Relaxed structures: ReTe2Cl12

A uniaxial stress strained ReTe2Cl12 along [001]. Positive strain is tensile. Indices refer to the conventional cell of the ordered crystal (P-1). The atoms and the rest of the lattice relaxed, so that the only stress is the imposed one.

ReTe2Cl12 (P-1), spin-polarized, relaxed in r2SCAN+rVV10 (VASP):
{"group": "P-1", "cell": {"a": 6.455, "b": 6.907, "c": 10.559, "alpha": 71.64, "beta": 88.67, "gamma": 64.9}, "sites": [["Cl", "2i", 0.0023, 0.7584, 0.2161], ["Cl", "2i", 0.0267, 0.2643, 0.4354], ["Cl", "2i", 0.0809, 0.2216, 0.1031], ["Cl", "2i", 0.3996, 0.7811, 0.0103], ["Cl", "2i", 0.44, 0.7445, 0.6934], ["Cl", "2i", 0.4903, 0.2641, 0.638], ["Re", "1a", 0, 0, 0], ["Te", "2i", 0.2585, 0.5046, 0.7495]]}

ReTe2Cl12 (P-1), spin-polarized, relaxed in rev-vdW-DF2 (VASP):
{"group": "P-1", "cell": {"a": 6.423, "b": 6.892, "c": 10.656, "alpha": 72.31, "beta": 88.68, "gamma": 64.17}, "sites": [["Cl", "2i", 0.0008, 0.7599, 0.2125], ["Cl", "2i", 0.03, 0.2621, 0.4381], ["Cl", "2i", 0.0757, 0.2254, 0.103], ["Cl", "2i", 0.406, 0.7795, 0.0112], ["Cl", "2i", 0.4435, 0.748, 0.6947], ["Cl", "2i", 0.4974, 0.7436, 0.3643], ["Re", "1a", 0, 0, 0], ["Te", "2i", 0.2614, 0.5047, 0.7471]]}

ReTe2Cl12 (P-1), -2.4% uniaxial strain along [001], spin-polarized, relaxed in r2SCAN+rVV10 (VASP):
{"group": "P-1", "cell": {"a": 6.486, "b": 6.893, "c": 10.305, "alpha": 71.77, "beta": 89.35, "gamma": 65.95}, "sites": [["Cl", "2i", 0.0056, 0.7549, 0.2202], ["Cl", "2i", 0.0242, 0.2647, 0.4381], ["Cl", "2i", 0.0882, 0.2189, 0.1061], ["Cl", "2i", 0.3928, 0.7844, 0.0081], ["Cl", "2i", 0.4419, 0.7444, 0.6917], ["Cl", "2i", 0.4823, 0.2669, 0.637], ["Re", "1a", 0, 0, 0], ["Te", "2i", 0.2579, 0.5053, 0.7508]]}

ReTe2Cl12 (P-1), -2.4% uniaxial strain along [001], spin-polarized, relaxed in rev-vdW-DF2 (VASP):
{"group": "P-1", "cell": {"a": 6.458, "b": 6.903, "c": 10.397, "alpha": 72.17, "beta": 88.9, "gamma": 64.92}, "sites": [["Cl", "2i", 0.0039, 0.7574, 0.2176], ["Cl", "2i", 0.0272, 0.2624, 0.4407], ["Cl", "2i", 0.081, 0.2233, 0.1048], ["Cl", "2i", 0.4002, 0.7836, 0.0087], ["Cl", "2i", 0.4451, 0.7451, 0.6936], ["Cl", "2i", 0.4959, 0.258, 0.6346], ["Re", "1a", 0, 0, 0], ["Te", "2i", 0.2605, 0.5035, 0.7486]]}

ReTe2Cl12 (P-1), -1.2% uniaxial strain along [001], spin-polarized, relaxed in r2SCAN+rVV10 (VASP):
{"group": "P-1", "cell": {"a": 6.471, "b": 6.903, "c": 10.433, "alpha": 71.69, "beta": 88.94, "gamma": 65.37}, "sites": [["Cl", "2i", 0.0038, 0.757, 0.2182], ["Cl", "2i", 0.0253, 0.2647, 0.4368], ["Cl", "2i", 0.084, 0.2205, 0.1045], ["Cl", "2i", 0.3964, 0.7829, 0.0093], ["Cl", "2i", 0.441, 0.744, 0.6927], ["Cl", "2i", 0.4867, 0.2651, 0.6374], ["Re", "1a", 0, 0, 0], ["Te", "2i", 0.2583, 0.5045, 0.75]]}

ReTe2Cl12 (P-1), -1.2% uniaxial strain along [001], spin-polarized, relaxed in rev-vdW-DF2 (VASP):
{"group": "P-1", "cell": {"a": 6.438, "b": 6.897, "c": 10.527, "alpha": 72.28, "beta": 88.78, "gamma": 64.53}, "sites": [["Cl", "2i", 0.0019, 0.7591, 0.215], ["Cl", "2i", 0.0284, 0.2624, 0.4395], ["Cl", "2i", 0.0782, 0.2245, 0.1039], ["Cl", "2i", 0.4033, 0.7814, 0.0101], ["Cl", "2i", 0.4448, 0.7463, 0.6943], ["Cl", "2i", 0.4997, 0.257, 0.6349], ["Re", "1a", 0, 0, 0], ["Te", "2i", 0.2612, 0.504, 0.7477]]}

ReTe2Cl12 (P-1), +1.2% uniaxial strain along [001], spin-polarized, relaxed in r2SCAN+rVV10 (VASP):
{"group": "P-1", "cell": {"a": 6.442, "b": 6.911, "c": 10.685, "alpha": 71.58, "beta": 88.48, "gamma": 64.48}, "sites": [["Cl", "2i", 0.0015, 0.759, 0.2139], ["Cl", "2i", 0.0288, 0.2634, 0.4338], ["Cl", "2i", 0.0779, 0.2227, 0.1019], ["Cl", "2i", 0.4024, 0.7799, 0.0113], ["Cl", "2i", 0.4388, 0.7454, 0.6941], ["Cl", "2i", 0.4926, 0.2637, 0.6388], ["Re", "1a", 0, 0, 0], ["Te", "2i", 0.2584, 0.505, 0.7491]]}

ReTe2Cl12 (P-1), +1.2% uniaxial strain along [001], spin-polarized, relaxed in rev-vdW-DF2 (VASP):
{"group": "P-1", "cell": {"a": 6.407, "b": 6.884, "c": 10.781, "alpha": 72.39, "beta": 88.65, "gamma": 63.87}, "sites": [["Cl", "2i", 0.0002, 0.2396, 0.79], ["Cl", "2i", 0.0321, 0.2616, 0.4365], ["Cl", "2i", 0.0736, 0.2263, 0.1024], ["Cl", "2i", 0.4086, 0.7778, 0.0124], ["Cl", "2i", 0.4422, 0.75, 0.6953], ["Cl", "2i", 0.495, 0.7437, 0.3636], ["Re", "1a", 0, 0, 0], ["Te", "2i", 0.2615, 0.5057, 0.7467]]}

ReTe2Cl12 (P-1), +2.4% uniaxial strain along [001], spin-polarized, relaxed in r2SCAN+rVV10 (VASP):
{"group": "P-1", "cell": {"a": 6.431, "b": 6.91, "c": 10.811, "alpha": 71.57, "beta": 88.35, "gamma": 64.12}, "sites": [["Cl", "2i", 0.0007, 0.7594, 0.2115], ["Cl", "2i", 0.0306, 0.2627, 0.4319], ["Cl", "2i", 0.0754, 0.2233, 0.1011], ["Cl", "2i", 0.4048, 0.7784, 0.0122], ["Cl", "2i", 0.4374, 0.7469, 0.6946], ["Cl", "2i", 0.4948, 0.2634, 0.6398], ["Re", "1a", 0, 0, 0], ["Te", "2i", 0.2585, 0.5058, 0.749]]}

ReTe2Cl12 (P-1), +2.4% uniaxial strain along [001], spin-polarized, relaxed in rev-vdW-DF2 (VASP):
{"group": "P-1", "cell": {"a": 6.393, "b": 6.877, "c": 10.91, "alpha": 72.44, "beta": 88.65, "gamma": 63.59}, "sites": [["Cl", "2i", 0.0008, 0.2394, 0.7926], ["Cl", "2i", 0.0342, 0.261, 0.4346], ["Cl", "2i", 0.0716, 0.227, 0.1017], ["Cl", "2i", 0.4109, 0.7763, 0.0135], ["Cl", "2i", 0.4405, 0.7522, 0.696], ["Cl", "2i", 0.4931, 0.7434, 0.3627], ["Re", "1a", 0, 0, 0], ["Te", "2i", 0.2614, 0.5067, 0.7466]]}

ReTe2Cl12 (P-1), +2.4% uniaxial strain along [001], other dimensions held, spin-polarized, relaxed in r2SCAN+rVV10 (VASP):
{"group": "P-1", "cell": {"a": 6.457, "b": 6.926, "c": 10.801, "alpha": 71.4, "beta": 75.63, "gamma": 64.91}, "sites": [["Cl", "2i", 0.0018, 0.9698, 0.7878], ["Cl", "2i", 0.0292, 0.6935, 0.5699], ["Cl", "2i", 0.0782, 0.3225, 0.8988], ["Cl", "2i", 0.4002, 0.7925, 0.9884], ["Cl", "2i", 0.4373, 0.4425, 0.3051], ["Cl", "2i", 0.4885, 0.9098, 0.358], ["Re", "1a", 0, 0, 0], ["Te", "2i", 0.2576, 0.2574, 0.2489]]}

ReTe2Cl12 (P-1), +2.4% uniaxial strain along [001], other dimensions held, spin-polarized, relaxed in rev-vdW-DF2 (VASP):
{"group": "P-1", "cell": {"a": 6.423, "b": 6.907, "c": 10.91, "alpha": 71.91, "beta": 88.65, "gamma": 64.22}, "sites": [["Cl", "2i", 0.0004, 0.2405, 0.7915], ["Cl", "2i", 0.0321, 0.2617, 0.4328], ["Cl", "2i", 0.073, 0.2252, 0.1012], ["Cl", "2i", 0.4066, 0.779, 0.0128], ["Cl", "2i", 0.441, 0.7518, 0.696], ["Cl", "2i", 0.4988, 0.7393, 0.3604], ["Re", "1a", 0, 0, 0], ["Te", "2i", 0.2608, 0.5069, 0.7488]]}
